Computed properties of OsSi2 (Fm-3m)

OsSi2 was derived from FeSi2 (Fm-3m) by replacing Fe by Os.

r2SCAN: meta-GGA DFT (our DFT code), gave the structure
PBEsol: plane-wave DFT (VASP), relaxed for itself
MACE-MPA-0: machine-learned potential, relaxed for itself
AM05: plane-wave DFT (Quantum ESPRESSO), relaxed for itself

Computing times, on virtual CPUs of a shared AMD EPYC server
Method | k-points | One run
r2SCAN (our DFT code) | 12×12×12 | 13 s on 1 CPU
r2SCAN (VASP) | 12×12×12 | not given
PBEsol (VASP) | 12×12×12 | not given
AM05 (Quantum ESPRESSO) | 12×12×12 | not given
OFR2 (VASP) | 12×12×12 | not given
SCAN (GPAW) | 12×12×12 | not given
HSE06 (our DFT code) | 10×10×10 | 28 s on 2 CPUs
RPA@PBEsol (VASP) | n/a | not given
MACE-MPA-0 | n/a | under 1 s on 1 CPU
One run is the wall time to compute the 3-atom cell from scratch, at fixed geometry with those k-points, plus any analysis of its bands, orbitals and charges, which differs between methods. The RPA's time for a cell covers about twenty starts of its program, on the primitive cell and several k-meshes, which count as one run.

A machine-learned potential finds that this structure, once disturbed, distorts and gains at least 198 meV per atom. The Fermi velocity is from interpolated bands, which at times puts it 10 to 20% too low. The density of states is a broadened average over interpolated bands, and can be 20% or more from the value at the Fermi level itself.

Formation energy (eV/atom): r2SCAN gives −0.106, PBEsol gives −0.163, MACE-MPA-0 gives −0.159, AM05 gives −0.168
Volume per atom (Å³): r2SCAN gives 15.26, PBEsol gives 15.27, MACE-MPA-0 gives 15.17, AM05 gives 15.16
Density of states at E_F (states/eV per atom): r2SCAN gives 0.62, PBEsol gives 0.65, AM05 gives 0.64
Highest phonon at Γ (cm⁻¹): r2SCAN gives 289, PBEsol gives 295, MACE-MPA-0 gives 287, AM05 gives 299
Mean Fermi velocity (10⁵ m/s): r2SCAN gives 6.9, PBEsol gives 6.4, AM05 gives 6.5

It has no band gap in r2SCAN, and the states at the Fermi level are mainly Os d and Si p. It has none in HSE06 either.

At 0 K, r2SCAN finds no imaginary vibration at the zone centre, though the hybrid HSE06 in our DFT code finds it unstable against strain. The RPA's numerical error is about 5 meV per atom in a crystal with a clear gap and 15 in one without (40 in a magnetic metal), or at times three times that, so it doesn't resolve smaller differences. In RPA@PBEsol (VASP), at the r2SCAN geometry and so with some strain energy, this crystal's formation energy from the elements is −0.001 eV/atom.

data_OsSi2
_symmetry_space_group_name_H-M 'Fm-3m'
_symmetry_Int_Tables_number 225
_cell_length_a 5.679
_cell_length_b 5.679
_cell_length_c 5.679
_cell_angle_alpha 90
_cell_angle_beta 90
_cell_angle_gamma 90
loop_
_atom_site_label
_atom_site_fract_x
_atom_site_fract_y
_atom_site_fract_z
Si1 0.25 0.25 0.25
Os1 0 0 0